Relaxed structures: SiC3

A uniaxial stress strained SiC3 along [100]. Positive strain is tensile. Indices refer to the conventional cell of the ordered crystal (Imm2). On the hexagonal axes of the simpler crystal in which C and Si aren't told apart, [100] is of the type <11-20>. The atoms and the rest of the lattice relaxed, so that the only stress is the imposed one.

SiC3 (Imm2), +1% uniaxial strain along [100], relaxed in PBEsol (VASP):
{"group": "Imm2", "cell": {"a": 2.806, "b": 9.42, "c": 4.913}, "sites": [["C", "4d", 0, 0.0839, 0.6926], ["C", "4d", 0, 0.3612, 0.3396], ["C", "4d", 0, 0.4156, 0.6355], ["Si", "4d", 0, 0.1573, 0.3323]]}

SiC3 (Imm2), +2% uniaxial strain along [100], relaxed in PBEsol (VASP):
{"group": "Imm2", "cell": {"a": 2.834, "b": 9.417, "c": 4.906}, "sites": [["C", "4d", 0, 0.0838, 0.6924], ["C", "4d", 0, 0.3611, 0.3397], ["C", "4d", 0, 0.4154, 0.6361], ["Si", "4d", 0, 0.1572, 0.3318]]}

SiC3 (Imm2), +3% uniaxial strain along [100], relaxed in PBEsol (VASP):
{"group": "Imm2", "cell": {"a": 2.862, "b": 9.414, "c": 4.899}, "sites": [["C", "4d", 0, 0.0837, 0.3077], ["C", "4d", 0, 0.3609, 0.6602], ["C", "4d", 0, 0.4152, 0.3633], ["Si", "4d", 0, 0.1571, 0.6687]]}

SiC3 (Imm2), +3% uniaxial strain along [100], other dimensions held, relaxed in PBEsol (VASP):
{"group": "Imm2", "cell": {"a": 2.862, "b": 9.424, "c": 4.92}, "sites": [["C", "4d", 0, 0.0837, 0.6923], ["C", "4d", 0, 0.3609, 0.34], ["C", "4d", 0, 0.4152, 0.6364], ["Si", "4d", 0, 0.157, 0.3313]]}
